Relaxed structures: Cs2Sr2PAs

The amount of Si in Cs2Sr2PAs was varied, by putting it in place of one As atom in cells of 48 and 24 atoms. In each cell the atoms and the lattice relaxed.

Cs2Sr2PAs (P4mm), relaxed in LC-ωPBE:
{"group": "P4mm", "cell": {"a": 5.403, "c": 8.12}, "sites": [["As", "1a", 0, 0, 0.5619], ["Cs", "1a", 0, 0, 0.9994], ["Cs", "1b", 0.5, 0.5, 0.7587], ["P", "1b", 0.5, 0.5, 0.199], ["Sr", "2c", 0, 0.5, 0.3733]]}

Si substituting for As in Cs2Sr2PAs (P4mm), 12.5% Si, spin-polarized, relaxed in HSE06:
{"group": "I4mm", "cell": {"a": 15.418, "c": 16.382}, "sites": [["As", "2a", 0, 0, 0.2194], ["As", "4b", 0, 0.5, 0.2195], ["As", "8c", 0.2484, 0.2484, 0.2192], ["Cs", "2a", 0, 0, 0.0008], ["Cs", "2a", 0, 0, 0.5022], ["Cs", "4b", 0, 0.5, 0.0013], ["Cs", "8c", 0.2495, 0.2495, 0.5014], ["Cs", "8d", 0, 0.249, 0.1202], ["Cs", "8d", 0, 0.2528, 0.6205], ["P", "8d", 0, 0.2496, 0.8994], ["P", "8d", 0, 0.2501, 0.4005], ["Si", "2a", 0, 0, 0.7141], ["Sr", "8c", 0.1247, 0.1247, 0.3143], ["Sr", "8c", 0.1272, 0.1272, 0.8118], ["Sr", "16e", 0.1246, 0.3748, 0.3138]]}

Si substituting for As in Cs2Sr2PAs (P4mm), 12.5% Si, spin-polarized, relaxed in PBEsol:
{"group": "I4mm", "cell": {"a": 15.191, "c": 16.102}, "sites": [["As", "2a", 0, 0, 0.2178], ["As", "4b", 0, 0.5, 0.2179], ["As", "8c", 0.2485, 0.2485, 0.2177], ["Cs", "2a", 0, 0, 0.0002], ["Cs", "2a", 0, 0, 0.502], ["Cs", "4b", 0, 0.5, 0.0008], ["Cs", "8c", 0.2497, 0.2497, 0.5008], ["Cs", "8d", 0, 0.2492, 0.1205], ["Cs", "8d", 0, 0.2525, 0.6206], ["P", "8d", 0, 0.2497, 0.9013], ["P", "8d", 0, 0.2502, 0.4021], ["Si", "2a", 0, 0, 0.7124], ["Sr", "8c", 0.1247, 0.1247, 0.3145], ["Sr", "8c", 0.1269, 0.1269, 0.8117], ["Sr", "16e", 0.1247, 0.3749, 0.3138]]}

Si substituting for As in Cs2Sr2PAs (P4mm), 12.5% Si, spin-polarized, relaxed in r2SCAN:
{"group": "I4mm", "cell": {"a": 15.395, "c": 16.398}, "sites": [["As", "2a", 0, 0, 0.2194], ["As", "4b", 0, 0.5, 0.2196], ["As", "8c", 0.2485, 0.2485, 0.2193], ["Cs", "2a", 0, 0, 0.0007], ["Cs", "2a", 0, 0, 0.5019], ["Cs", "4b", 0, 0.5, 0.0012], ["Cs", "8c", 0.2495, 0.2495, 0.5014], ["Cs", "8d", 0, 0.249, 0.1202], ["Cs", "8d", 0, 0.2531, 0.6204], ["P", "8d", 0, 0.2497, 0.8997], ["P", "8d", 0, 0.2501, 0.4007], ["Si", "2a", 0, 0, 0.7139], ["Sr", "8c", 0.1247, 0.1247, 0.3142], ["Sr", "8c", 0.1272, 0.1272, 0.8117], ["Sr", "16e", 0.1246, 0.3748, 0.3136]]}

Si substituting for As in Cs2Sr2PAs (P4mm), 12.5% Si, spin-polarized, relaxed in LC-ωPBE:
{"group": "I4mm", "cell": {"a": 15.341, "c": 16.194}, "sites": [["As", "2a", 0, 0, 0.2199], ["As", "4b", 0, 0.5, 0.22], ["As", "8c", 0.2484, 0.2484, 0.2197], ["Cs", "2a", 0, 0, 0.0004], ["Cs", "2a", 0, 0, 0.5013], ["Cs", "4b", 0, 0.5, 0.0007], ["Cs", "8c", 0.2493, 0.2493, 0.5009], ["Cs", "8d", 0, 0.2488, 0.1205], ["Cs", "8d", 0, 0.2533, 0.621], ["P", "8d", 0, 0.2496, 0.8993], ["P", "8d", 0, 0.2501, 0.4006], ["Si", "2a", 0, 0, 0.7145], ["Sr", "8c", 0.1246, 0.1246, 0.3141], ["Sr", "8c", 0.1273, 0.1273, 0.8117], ["Sr", "16e", 0.1246, 0.3747, 0.3136]]}

Si substituting for As in Cs2Sr2PAs (P4mm), 25% Si, spin-polarized, relaxed in HSE06:
{"group": "I4mm", "cell": {"a": 10.941, "c": 16.347}, "sites": [["As", "2a", 0, 0, 0.7795], ["As", "4b", 0, 0.5, 0.2802], ["Cs", "2a", 0, 0, 0.4981], ["Cs", "2a", 0, 0, 0.9981], ["Cs", "4b", 0, 0.5, 0.4981], ["Cs", "8c", 0.2483, 0.2483, 0.8795], ["P", "8c", 0.2497, 0.2497, 0.1006], ["Si", "2a", 0, 0, 0.2854], ["Sr", "8d", 0, 0.2498, 0.6859], ["Sr", "8d", 0, 0.2535, 0.1874]]}

Si substituting for As in Cs2Sr2PAs (P4mm), 25% Si, spin-polarized, relaxed in PBEsol:
{"group": "I4mm", "cell": {"a": 10.726, "c": 16.203}, "sites": [["As", "2a", 0, 0, 0.7824], ["As", "4b", 0, 0.5, 0.282], ["Cs", "2a", 0, 0, 0.503], ["Cs", "2a", 0, 0, 0.9989], ["Cs", "4b", 0, 0.5, 0.4984], ["Cs", "8c", 0.2489, 0.2489, 0.88], ["P", "8c", 0.2496, 0.2496, 0.598], ["Si", "2a", 0, 0, 0.2868], ["Sr", "8d", 0, 0.2499, 0.6863], ["Sr", "8d", 0, 0.2508, 0.1856]]}

Si substituting for As in Cs2Sr2PAs (P4mm), 25% Si, spin-polarized, relaxed in r2SCAN:
{"group": "I4mm", "cell": {"a": 10.924, "c": 16.36}, "sites": [["As", "2a", 0, 0, 0.7795], ["As", "4b", 0, 0.5, 0.2801], ["Cs", "2a", 0, 0, 0.4983], ["Cs", "2a", 0, 0, 0.9984], ["Cs", "4b", 0, 0.5, 0.4981], ["Cs", "8c", 0.2478, 0.2478, 0.8796], ["P", "8c", 0.2497, 0.2497, 0.1002], ["Si", "2a", 0, 0, 0.2856], ["Sr", "8d", 0, 0.2498, 0.6859], ["Sr", "8d", 0, 0.2534, 0.1875]]}

Si substituting for As in Cs2Sr2PAs (P4mm), 25% Si, spin-polarized, relaxed in LC-ωPBE:
{"group": "I4mm", "cell": {"a": 10.873, "c": 16.213}, "sites": [["As", "2a", 0, 0, 0.7793], ["As", "4b", 0, 0.5, 0.28], ["Cs", "2a", 0, 0, 0.499], ["Cs", "2a", 0, 0, 0.999], ["Cs", "4b", 0, 0.5, 0.4987], ["Cs", "8c", 0.2478, 0.2478, 0.879], ["P", "8c", 0.2497, 0.2497, 0.1003], ["Si", "2a", 0, 0, 0.285], ["Sr", "8d", 0, 0.2498, 0.6861], ["Sr", "8d", 0, 0.2535, 0.1875]]}
